Relaxed structures: TiMoN2

In TiMoN2, every Ti atom was replaced by V, Cr or Zr. Each began in the structure of TiMoN2, and the atoms and the lattice relaxed within its symmetry.

VMoN2 (R-3m), unstable to distortion according to a learned potential, relaxed in PBE (Quantum ESPRESSO) (doubtful):
{"group": "R-3m", "cell": {"a": 2.937, "c": 15.155}, "sites": [["Mo", "3a", 0, 0, 0], ["N", "6c", 0, 0, 0.2439], ["V", "3b", 0, 0, 0.5]]}

CrMoN2 (R-3m), spin-polarized, not the ground state, unstable to distortion according to a learned potential, relaxed in PBE (Quantum ESPRESSO):
{"group": "R-3m", "cell": {"a": 2.945, "c": 15.277}, "sites": [["Cr", "3b", 0, 0, 0.5], ["Mo", "3a", 0, 0, 0], ["N", "6c", 0, 0, 0.2433]]}

CrMoN2 (R-3m), held on the lattice of TiMoN2, spin-polarized, relaxed in PBE (Quantum ESPRESSO):
{"group": "R-3m", "cell": {"a": 3.006, "c": 15.072}, "sites": [["Cr", "3b", 0, 0, 0.5], ["Mo", "3a", 0, 0, 0], ["N", "6c", 0, 0, 0.2437]]}
